Computed properties of Sr2NiCu3Si2 (P3m1)

The starting structure is a calculated one from the Open Quantum Materials Database.

Structure relaxed by r2SCAN in our DFT code. Also run on that structure: the hybrid HSE06 (our DFT code). Relaxed separately: PBEsol (our DFT code) and the machine-learned potential MACE-MPA-0.

Computing times, on virtual CPUs of a shared AMD EPYC server
Method | k-points | One run
r2SCAN (our DFT code) | 11×11×4 | 1.7 min on 1 CPU
r2SCAN (VASP) | 11×11×4 | not given
PBEsol (our DFT code) | 11×11×4 | 65 s on 1 CPU
SCAN+rVV10 (VASP) | 11×11×4 | not given
r2SCAN+rVV10 (our DFT code) | 11×11×4 | 74 s on 1 CPU
HSE06 (our DFT code) | 10×10×4 | 1.7 min on 8 CPUs
HSE03 (our DFT code) | 10×10×4 | 90 s on 8 CPUs
MACE-MPA-0 | n/a | under 1 s on 1 CPU
One run is the wall time to compute the 8-atom cell from scratch, at fixed geometry with those k-points, plus any analysis of its bands, orbitals and charges, which differs between methods.

The properties listed below are for a state with no moment on Ni. HSE06 tends to make a metal's bands too wide and its moments too large, so a GGA is often nearer to measurement. The density of states is a broadened average over interpolated bands, and can be 20% or more from the value at the Fermi level itself.

Property | r2SCAN | HSE06 | PBEsol | MACE-MPA-0
Formation energy (eV/atom) | −0.364 | n/a | −0.362 | −0.355
Volume per atom (Å³) | 19.20 | n/a | 18.80 | 19.74
Bulk modulus (GPa) | n/a | n/a | 74 | 62
Density of states at E_F (states/eV per atom) | 0.38 | 0.31 | 0.40 | n/a
Shear modulus (GPa) | n/a | n/a | 36 | 35
Debye temperature from elasticity (K) | n/a | n/a | 326 | 321

It has no band gap in r2SCAN. It has none in HSE06 or HSE03 either.

At 0 K, PBEsol finds no imaginary vibration at the zone centre.

{"space_group": "P3m1 (No. 156)", "abc_angstrom": [4.094, 4.094, 10.583], "angles": [90, 90, 120], "sites": [["Si", "1c", 0.6667, 0.3333, 0.7414], ["Si", "1c", 0.6667, 0.3333, 0.2498], ["Ni", "1a", 0, 0, 0.7197], ["Cu", "1a", 0, 0, 0.2848], ["Cu", "1b", 0.3333, 0.6667, 0.7882], ["Cu", "1b", 0.3333, 0.6667, 0.2162], ["Sr", "1a", 0, 0, 0.9982], ["Sr", "1b", 0.3333, 0.6667, 0.5057]]}